Rb3NiF6 (P-1)

The starting structure is Materials Project mp-1113628.

VASP relaxed the atoms and the lattice in PBE+U, with PBE PAW potentials (F, Ni_pv, Rb_sv), a 520 eV cutoff, Gaussian smearing of 0.05 eV, U = 6.2 eV on Ni d and 4×4×4 k-points along the computed cell's own vectors. r2SCAN was run once at that geometry, with no U, from the same starting spins. The spins are collinear and spin–orbit coupling is left out, so no moment has an orbital part. An atom's moment is the part within a sphere round it, so the atoms' moments needn't add up to the cell's. In a test, such moments on V to Ni lay typically 0.2 to 0.4 μB from measured ordered moments. In a test, a search of spin orders like the one below ended with antiparallel spins for three in four known antiferromagnets, and with parallel ones for seven in eight ferromagnets.

Computing times, on virtual CPUs of a shared Intel Xeon server
Method | k-points | Work | Runs | Total CPU time
PBE+U (VASP) | 4×4×4 | 1 cell of 10 atoms, relaxed | 55 | 19 h
r2SCAN (VASP) | 4×4×4 | 1 cell of 10 atoms, fixed geometry | 1 | 87 min
A total includes any relaxation, mostly from another method's geometry, and further runs for band edges, spin states, other properties or references, whose cells and meshes can differ.

The PBE+U formation energy is against the pure elements, each relaxed by the same method but with no U on Ni. It includes the fitted corrections of Wang et al. (2021) that the Materials Project uses: −0.462 eV for each F and −2.541 eV for each Ni. In a test on known compounds, such values lay typically 0.05 eV per atom from measured enthalpies, and over 0.18 in one case of ten. It doesn't show whether the crystal is stable against other compounds.

The crystal is triclinic, P-1 (No. 2), with a = 6.306 Å, b = 6.325 Å, c = 6.459 Å, α = 62.0°, β = 61.3°, γ = 61.6°. These and the sites are of the conventional cell, and the computed one has 10 atoms.

Element | Site | Position | Spin moment in PBE+U (μB) | Spin moment in r2SCAN (μB)
F | 2i | 0.7754, 0.1294, 0.2775 | 0.10 | 0.03
F | 2i | 0.2595, 0.8001, 0.1580 | 0.10 | 0.05
F | 2i | 0.1365, 0.2750, 0.8348 | 0.10 | −0.04
Ni | 1a | 0, 0, 0 | 2.33 | 0.93
Rb | 2i | 0.2548, 0.2410, 0.2389 | 0.00 | 0.00
Rb | 1h | 1/2, 1/2, 1/2 | 0.01 | 0.00

Net spin moment of the 10-atom cell: PBE+U gives 3.00 μB, r2SCAN gives 1.00 μB
Formation energy: PBE+U gives −2.639 eV/atom
Volume: PBE+U gives 18.87 Å³ per atom

In PBE+U the state given has parallel spins, and a gap at the computed k-points. Its spins started with sizes of 1 μB on Ni. The crystal was first relaxed from a start with parallel spins, and two other patterns of signs were then tried at that geometry. The first state was taken further. The nearest other had antiparallel spins that cancel, and lay within 1 meV per atom of Ni of it, above or below. So small a difference leaves the true order open. While the symmetry was kept, the lowest of these states had partly filled d levels and no gap. So it was relaxed again with no symmetry, which lets the d orbitals fill otherwise. That lowered it by 49 meV per atom, and gave the structure and values here. The orders weren't compared again. Any distortions of under 0.02 Å were then averaged out. The crystal started in the space group Fm-3m and ended in P-1. That change may belong to this one state at 0 K, and need not be seen in a sample. r2SCAN reached another spin state than PBE+U did.